Relaxed structures: HfGeO4

One point defect at a time was put into HfGeO4: Ge vacancy; Hf-on-Ge antisite; Hf vacancy. The perfect cell has 24 atoms. Its lattice was held, and the atoms relaxed.

A neutral Ge vacancy in HfGeO4 (I41/a), 24-atom cell, spin-polarized, relaxed in PBE (VASP):
23
Lattice="-2.4442 2.4442 -5.2963 2.4442 -2.4442 -5.2963 -4.8884 -4.8884 0" pbc="T T T"
Hf -2.444 -2.444 -10.554
O -3.518 -3.333 -8.813
O -1.37 -1.555 -8.813
Ge -4.875 -2.58 -7.949
Ge -0.013 -2.309 -7.949
O -5.769 -3.818 -7.051
O -0.769 -3.665 -7.055
O -4.119 -1.223 -7.055
O 0.88 -1.071 -7.051
O -3.256 -3.767 -6.195
O -1.633 -1.121 -6.195
Ge -2.444 -2.444 -5.309
Hf 0 0 -5.328
O -1.129 -3.253 -4.407
O -3.759 -1.635 -4.407
O -5.912 -3.398 -4.298
O 1.024 -1.491 -4.298
O -3.677 -4.13 -3.563
O -1.211 -0.758 -3.563
Hf -4.832 -2.479 -2.649
Hf -0.056 -2.41 -2.649
O -3.914 -3.481 -0.979
O -0.974 -1.407 -0.979

A neutral Hf-on-Ge antisite in HfGeO4 (I41/a), 24-atom cell, relaxed in PBE (VASP):
24
Lattice="-2.4442 2.4442 -5.2963 2.4442 -2.4442 -5.2963 -4.8884 -4.8884 0" pbc="T T T"
Hf 0 0 -10.581
O -3.681 -3.411 -8.883
O -1.207 -1.477 -8.883
Ge -4.892 -2.487 -7.939
Ge 0.004 -2.402 -7.939
O -0.893 -3.672 -7.094
O -3.995 -1.216 -7.094
O -5.841 -3.676 -6.981
O 0.952 -1.212 -6.981
O -3.324 -3.757 -6.183
O -1.564 -1.131 -6.183
Ge -2.444 -2.444 -5.316
Hf 0 0 -5.244
O -1.119 -3.317 -4.442
O -3.769 -1.571 -4.442
O -5.888 -3.365 -4.324
O 1 -1.524 -4.324
O -3.69 -4.012 -3.52
O -1.198 -0.876 -3.52
Hf -4.83 -2.45 -2.653
Hf -0.059 -2.438 -2.653
O -3.967 -3.433 -0.943
O -0.921 -1.455 -0.943
Hf -2.444 -2.444 -0.045

A neutral Hf vacancy in HfGeO4 (I41/a), 24-atom cell, spin-polarized, relaxed in PBE (VASP):
23
Lattice="-2.4442 2.4442 -5.2963 2.4442 -2.4442 -5.2963 -4.8884 -4.8884 0" pbc="T T T"
Ge 0 0 -10.571
O -3.535 -3.259 -8.819
O -1.353 -1.63 -8.819
O -0.856 -3.796 -7.109
O -5.826 -3.62 -7.052
O 0.938 -1.268 -7.052
O -4.032 -1.092 -7.109
O -3.005 -3.625 -6.31
O -1.884 -1.263 -6.31
Ge -2.444 -2.444 -4.987
O -0.923 -3.255 -4.505
O -3.965 -1.634 -4.505
O -6.188 -3.334 -4.213
O 1.3 -1.555 -4.213
O -3.423 -3.731 -3.568
O -1.465 -1.157 -3.568
Ge -2.439 -4.92 -2.688
Hf -4.946 -2.502 -2.679
Hf 0.057 -2.386 -2.679
Ge -2.449 0.031 -2.688
O -4.026 -3.586 -0.874
O -0.862 -1.303 -0.874
Hf -2.444 -2.444 -0.03
